Relaxed structures: InAlN2

In InAlN2, every In atom was replaced by Sc, Ga, As or Y. Each began in the structure of InAlN2, and the atoms and the lattice relaxed within its symmetry.

ScAlN2 (P3m1), held on the lattice of InAlN2, relaxed in PBEsol (VASP):
{"group": "P3m1", "cell": {"a": 3.308, "c": 5.449}, "sites": [["Al", "1a", 0, 0, 0.4946], ["N", "1a", 0, 0, 0.1407], ["N", "1b", "1/3", "2/3", 0.5998], ["Sc", "1b", "1/3", "2/3", 0.0049]]}
